Relaxed structures from a DFT study of Sc on Ga's site in Ga2O3 (C2/m); octahedral Ga site, neutral

They can include metastable forms, forms that only their symmetry keeps from distorting, and reference structures, such as a clean host or a free molecule. Many lattices were held, and may come from another functional.

A supercell with the defect (35 Ga, 54 O and 1 Sc atoms), relaxed in r2SCAN:
90
Lattice="0 9.1397 0 7.5287 4.5699 -5.651 -10.8849 0 -5.6579" pbc="T T T"
O -3.665 6.105 -9.926
O -3.653 9.139 -9.922
O -3.665 12.174 -9.926
Ga -2.693 4.57 -9.652
Ga -2.652 7.618 -9.64
Ga -2.652 10.661 -9.641
O -5.921 4.571 -9.096
O -5.929 7.617 -9.102
O 0.234 9.14 -9.1
O -5.928 10.664 -9.101
O 0.193 6.185 -9.044
O 0.195 12.095 -9.044
O -2.174 4.569 -7.881
O -2.195 7.622 -7.861
O -2.195 10.657 -7.862
Ga -5.446 4.571 -7.321
Ga 0.703 6.116 -7.286
Ga -5.446 7.605 -7.331
Ga 0.697 9.14 -7.324
Ga -5.445 10.676 -7.331
Ga 0.705 12.164 -7.286
O 1.691 4.571 -7.063
O -4.442 3.053 -7.035
O -4.442 6.089 -7.036
O 1.707 7.63 -7.008
O -4.47 9.141 -7.014
O 1.707 10.65 -7.008
Ga -8.694 1.53 -6.715
Ga -2.531 3.048 -6.713
Ga -8.691 4.569 -6.702
Ga 3.603 4.57 -6.694
Ga -2.531 6.09 -6.713
Ga -8.694 7.609 -6.715
Ga 3.61 7.624 -6.689
Ga -2.546 9.139 -6.701
Ga 3.611 10.655 -6.689
O -6.795 1.587 -6.045
O -0.644 3.048 -6.003
O -6.783 4.57 -6.012
O 5.492 4.57 -5.998
O -0.644 6.09 -6.002
O -6.795 7.552 -6.045
O 5.491 7.62 -5.998
O -0.641 9.139 -6.016
O 5.491 10.659 -5.998
O -8.852 3.053 -5.303
O -2.705 4.569 -5.307
O -8.852 6.087 -5.303
O 3.426 6.088 -5.292
O -2.687 7.608 -5.309
O -8.922 9.14 -5.341
O 3.437 9.14 -5.289
O -2.687 10.671 -5.309
O 3.426 12.192 -5.292
Ga -6.945 3.067 -4.617
Ga -0.824 4.57 -4.604
Ga -6.944 6.073 -4.617
Ga 5.314 6.095 -4.601
Ga -0.808 7.618 -4.61
Sc -6.937 9.139 -4.565
Ga 5.326 9.14 -4.597
Ga -0.808 10.661 -4.611
Ga 5.314 12.186 -4.601
O -5.023 3.037 -4.269
O 1.089 4.569 -4.294
O -5.023 6.1 -4.269
O 1.097 7.617 -4.272
O 1.097 10.661 -4.272
O -4.932 9.138 -4.237
Ga -3.979 1.541 -3.967
Ga 2.087 3.049 -3.986
Ga -4.036 4.568 -3.987
Ga 2.087 6.089 -3.986
Ga -3.978 7.596 -3.967
Ga 2.099 9.139 -3.984
O -1.183 9.14 -3.451
O -1.184 3.045 -3.449
O -1.185 6.095 -3.449
O -3.544 1.532 -2.185
O 2.544 3.055 -2.211
O -3.557 4.569 -2.209
O 2.544 6.083 -2.211
O -3.544 7.607 -2.185
O 2.566 9.139 -2.207
Ga -0.716 3.049 -1.671
Ga -0.716 6.091 -1.671
Ga -0.71 9.14 -1.67
O 0.281 1.528 -1.392
O 0.281 4.57 -1.381
O 0.281 7.612 -1.392

A supercell with the defect (63 Ga, 96 O and 1 Sc atoms), relaxed in r2SCAN:
160
Lattice="0 -12.1863 0 10.8849 0 5.6579 -2.7817 -6.0931 11.3065" pbc="T T T"
O -0.307 -10.649 1.382
O -0.293 -7.614 1.383
O -0.293 -4.572 1.382
O -0.307 -1.536 1.382
Ga 0.663 -12.186 1.658
Ga 0.706 -9.137 1.67
Ga 0.706 -6.093 1.668
Ga 0.706 -3.049 1.669
O 3.583 -7.6 2.209
O 3.583 -4.586 2.209
O 3.552 -10.568 2.266
O 3.552 -1.619 2.266
O 1.175 -12.186 3.432
O 1.165 -9.137 3.449
O 1.176 -6.093 3.446
O 1.164 -3.048 3.449
Ga 4.053 -10.637 4.027
Ga 4.049 -7.611 3.986
Ga 4.049 -4.574 3.986
Ga 4.053 -1.548 4.027
O 5.039 -12.186 4.251
O 5.057 -9.122 4.302
O 5.049 -6.093 4.282
O 5.057 -3.063 4.303
Ga 0.817 -13.708 4.601
Ga 6.956 -12.186 4.615
Ga 0.817 -10.664 4.602
Ga 6.964 -9.129 4.622
Ga 0.818 -7.615 4.606
Ga 6.959 -6.093 4.613
Ga 0.818 -4.57 4.606
Ga 6.963 -3.056 4.622
O 2.704 -13.709 5.313
O 8.847 -12.186 5.307
O 2.704 -10.663 5.313
O 8.847 -9.133 5.308
O 2.71 -7.618 5.294
O 8.846 -6.093 5.305
O 2.71 -4.568 5.294
O 8.847 -3.053 5.308
O 0.648 -12.186 6.007
O 6.782 -10.666 6.018
O 0.649 -9.14 6.01
O 6.79 -7.613 6.018
O 0.653 -6.093 6.007
O 6.79 -4.573 6.018
O 0.649 -3.046 6.01
O 6.782 -1.52 6.018
Ga 2.533 -12.187 6.713
Ga 8.671 -10.66 6.707
Ga 2.535 -9.141 6.705
Ga 8.682 -7.615 6.71
Ga 2.544 -6.094 6.694
Ga 8.682 -4.572 6.71
Ga 2.535 -3.047 6.705
Ga 8.671 -1.527 6.707
O -1.688 -13.708 7.025
O 4.45 -12.186 7.027
O -1.688 -10.666 7.025
O 4.449 -9.142 7.039
O -1.68 -7.614 7.029
O 4.452 -6.093 7.034
O -1.68 -4.573 7.029
O 4.449 -3.045 7.039
Ga -0.691 -15.23 7.316
Ga 5.447 -13.709 7.329
Ga -0.691 -12.187 7.319
Ga 5.447 -10.664 7.329
Ga -0.691 -9.144 7.315
Ga 5.448 -7.618 7.321
Ga -0.679 -6.094 7.322
Ga 5.448 -4.569 7.321
O 2.178 -13.711 7.87
O 8.323 -12.186 7.866
O 2.178 -10.663 7.87
O 8.314 -9.137 7.868
O 2.184 -7.616 7.856
O 8.323 -6.093 7.868
O 2.185 -4.572 7.856
O 8.314 -3.05 7.868
O -0.235 -15.224 9.093
O 5.926 -13.706 9.102
O -0.224 -12.187 9.097
O 5.926 -10.666 9.102
O -0.235 -9.149 9.093
O 5.916 -7.614 9.099
O -0.212 -6.093 9.099
O 5.916 -4.573 9.099
Ga 2.658 -13.709 9.644
Ga 8.79 -12.186 9.644
Ga 2.658 -10.664 9.644
Ga 8.8 -9.141 9.64
Ga 2.656 -7.628 9.631
Ga 8.796 -6.093 9.642
Ga 2.657 -4.559 9.631
Ga 8.8 -3.045 9.64
O 3.661 -15.228 9.928
O 9.792 -13.706 9.931
O 3.656 -12.187 9.927
O 9.792 -10.666 9.931
O 3.661 -9.145 9.928
O 9.791 -7.616 9.934
O 3.637 -6.094 9.945
O 9.791 -4.57 9.934
Ga -0.59 -16.748 10.25
Ga -0.59 -7.625 10.249
Ga 5.572 -15.231 10.258
Ga -0.584 -13.707 10.258
Ga 5.565 -12.186 10.265
Ga -0.584 -10.666 10.258
Ga 5.572 -9.141 10.258
Ga 5.56 -6.093 10.26
O 1.309 -16.691 10.919
O 7.464 -15.229 10.95
O 7.464 -9.144 10.95
O 1.309 -7.682 10.919
O 7.459 -6.093 10.949
O 1.319 -13.699 10.951
O 7.456 -12.186 10.953
O 1.319 -10.673 10.951
O -0.819 -6.093 11.625
O -0.746 -15.224 11.662
O 5.399 -13.709 11.664
O -0.745 -12.186 11.659
O 5.399 -10.664 11.664
O -0.746 -9.149 11.662
O 5.417 -7.626 11.654
O 5.417 -4.56 11.653
Ga 1.157 -15.203 12.349
Ga 1.156 -12.186 12.348
Ga 1.157 -9.169 12.349
Ga 7.301 -7.616 12.348
Ga 7.301 -4.571 12.348
Ga 7.287 -13.709 12.354
Ga 7.287 -10.665 12.354
Sc 1.166 -6.093 12.401
O 3.078 -15.238 12.696
O 3.071 -12.186 12.684
O 3.078 -9.133 12.696
O 3.172 -6.093 12.725
Ga 4.123 -16.735 12.996
Ga 4.067 -13.707 12.98
Ga 4.067 -10.664 12.98
Ga 4.123 -7.636 12.996
O 6.924 -15.235 13.51
O 6.927 -12.187 13.515
O 6.924 -9.139 13.51
O 6.924 -6.094 13.51
O 4.552 -16.745 14.779
O 4.54 -13.706 14.757
O 4.54 -10.666 14.757
O 4.552 -7.627 14.779
Ga 7.39 -15.23 15.29
Ga 7.393 -12.187 15.293
Ga 7.39 -9.144 15.29
Ga 7.393 -6.093 15.291
O 8.385 -16.752 15.57
O 8.389 -13.709 15.583
O 8.389 -10.665 15.583
O 8.385 -7.622 15.57

A supercell with the defect (35 Ga, 54 O and 1 Sc atoms), relaxed in HSE06:
90
Lattice="0 9.1259 0 7.529 4.563 -5.6313 -10.8985 0 -5.6559" pbc="T T T"
O -3.674 6.095 -9.913
O -3.663 9.125 -9.909
O -3.674 12.156 -9.913
Ga -2.711 4.563 -9.638
Ga -2.671 7.607 -9.627
Ga -2.671 10.645 -9.627
O -5.914 4.563 -9.078
O -5.921 7.605 -9.084
O 0.248 9.126 -9.074
O -5.92 10.648 -9.084
O 0.208 6.171 -9.023
O 0.209 12.081 -9.022
O -2.202 4.563 -7.87
O -2.224 7.61 -7.851
O -2.223 10.641 -7.851
Ga -5.448 4.563 -7.305
Ga 0.705 6.106 -7.268
Ga -5.447 7.593 -7.318
Ga 0.702 9.126 -7.301
Ga -5.447 10.66 -7.317
Ga 0.706 12.147 -7.268
O -4.453 3.048 -7.021
O 1.684 4.564 -7.038
O -4.453 6.079 -7.021
O 1.7 7.617 -6.987
O -4.481 9.126 -7
O 1.701 10.635 -6.987
Ga -8.709 1.529 -6.714
Ga -2.539 3.044 -6.704
Ga -8.705 4.563 -6.698
Ga 3.599 4.563 -6.68
Ga -2.539 6.082 -6.703
Ga -8.709 7.597 -6.714
Ga 3.607 7.612 -6.675
Ga -2.552 9.126 -6.692
Ga 3.607 10.639 -6.675
O -6.806 1.584 -6.048
O -0.651 3.043 -6
O -6.795 4.563 -6.013
O 5.49 4.563 -5.99
O -0.65 6.082 -6
O -6.806 7.542 -6.048
O 5.487 7.609 -5.99
O -0.647 9.126 -6.013
O 5.487 10.643 -5.99
O -8.861 3.048 -5.291
O -2.708 4.563 -5.29
O -8.861 6.077 -5.291
O 3.427 6.078 -5.268
O -2.69 7.597 -5.291
O -8.931 9.126 -5.329
O 3.437 9.126 -5.266
O -2.691 10.654 -5.291
O 3.427 12.173 -5.268
Ga -6.952 3.063 -4.609
Ga -0.826 4.563 -4.593
Ga -6.952 6.063 -4.609
Ga 5.315 6.085 -4.583
Ga -0.811 7.606 -4.598
Sc -6.946 9.126 -4.573
Ga 5.327 9.126 -4.58
Ga -0.811 10.646 -4.598
Ga 5.315 12.168 -4.583
O -5.027 3.033 -4.271
O 1.09 4.562 -4.286
O -5.027 6.091 -4.27
O 1.097 7.606 -4.266
O 1.097 10.645 -4.266
O -4.941 9.125 -4.237
Ga -3.995 1.537 -3.967
Ga 2.078 3.045 -3.98
Ga -4.049 4.562 -3.987
Ga 2.078 6.08 -3.98
Ga -3.995 7.587 -3.967
Ga 2.089 9.126 -3.979
O -1.167 3.041 -3.439
O -1.167 6.085 -3.439
O -1.165 9.126 -3.44
O -3.568 1.53 -2.19
O 2.525 3.051 -2.208
O -3.581 4.563 -2.213
O 2.525 6.074 -2.208
O -3.568 7.596 -2.19
O 2.546 9.126 -2.205
Ga -0.709 3.045 -1.664
Ga -0.709 6.082 -1.664
Ga -0.703 9.126 -1.663
O 0.278 1.526 -1.384
O 0.278 4.563 -1.373
O 0.278 7.601 -1.384

A supercell with the defect (35 Ga, 54 O and 1 Sc atoms), relaxed in PBEsol:
90
Lattice="0 9.148 0 7.5225 4.574 -5.6366 -10.8866 0 -5.6577" pbc="T T T"
O -3.67 6.11 -9.913
O -3.658 9.147 -9.91
O -3.669 12.185 -9.914
Ga -2.7 4.574 -9.641
Ga -2.661 7.625 -9.628
Ga -2.662 10.67 -9.629
O -5.933 4.575 -9.087
O -5.941 7.624 -9.092
O 0.222 9.149 -9.086
O -5.94 10.674 -9.092
O 0.184 6.185 -9.032
O 0.184 12.113 -9.032
O -2.171 4.573 -7.873
O -2.192 7.628 -7.853
O -2.192 10.667 -7.853
Ga -5.445 4.575 -7.316
Ga 0.701 6.122 -7.276
Ga -5.447 7.613 -7.324
Ga 0.696 9.149 -7.313
Ga -5.447 10.685 -7.324
Ga 0.702 12.175 -7.276
O 1.685 4.575 -7.055
O -4.447 3.055 -7.03
O -4.447 6.095 -7.03
O 1.701 7.636 -6.999
O -4.473 9.149 -7.01
O 1.701 10.661 -6.998
Ga -8.694 1.53 -6.715
Ga -2.534 3.051 -6.709
Ga -8.692 4.573 -6.703
Ga 3.598 4.573 -6.686
Ga -2.535 6.096 -6.709
Ga -8.694 7.617 -6.715
Ga 3.606 7.63 -6.681
Ga -2.548 9.147 -6.698
Ga 3.606 10.664 -6.681
O -6.796 1.582 -6.038
O -0.647 3.051 -5.994
O -6.784 4.574 -6.008
O 5.488 4.574 -5.985
O -0.646 6.095 -5.993
O -6.795 7.565 -6.038
O 5.487 7.627 -5.985
O -0.644 9.147 -6.008
O 5.487 10.669 -5.985
O -8.852 3.055 -5.302
O -2.709 4.574 -5.303
O -8.852 6.094 -5.302
O 3.421 6.094 -5.283
O -2.69 7.615 -5.305
O -8.919 9.149 -5.339
O 3.432 9.148 -5.28
O -2.691 10.68 -5.305
O 3.421 12.203 -5.283
Ga -6.945 3.068 -4.612
Ga -0.827 4.574 -4.594
Ga -6.945 6.08 -4.612
Ga 5.31 6.1 -4.587
Ga -0.811 7.625 -4.601
Sc -6.94 9.148 -4.559
Ga 5.321 9.149 -4.583
Ga -0.811 10.671 -4.601
Ga 5.31 12.197 -4.587
O -5.024 3.039 -4.266
O 1.088 4.573 -4.287
O -5.024 6.107 -4.266
O 1.095 7.624 -4.264
O 1.095 10.67 -4.264
O -4.94 9.147 -4.238
Ga -3.986 1.54 -3.965
Ga 2.081 3.052 -3.978
Ga -4.042 4.573 -3.984
Ga 2.081 6.094 -3.978
Ga -3.985 7.606 -3.966
Ga 2.093 9.147 -3.977
O -1.193 3.049 -3.444
O -1.193 6.101 -3.444
O -1.191 9.149 -3.445
O -3.538 1.532 -2.188
O 2.55 3.057 -2.207
O -3.55 4.573 -2.21
O 2.55 6.089 -2.207
O -3.538 7.614 -2.188
O 2.573 9.147 -2.203
Ga -0.712 3.052 -1.67
Ga -0.712 6.097 -1.67
Ga -0.706 9.149 -1.669
O 0.281 1.53 -1.391
O 0.281 4.575 -1.38
O 0.281 7.62 -1.391
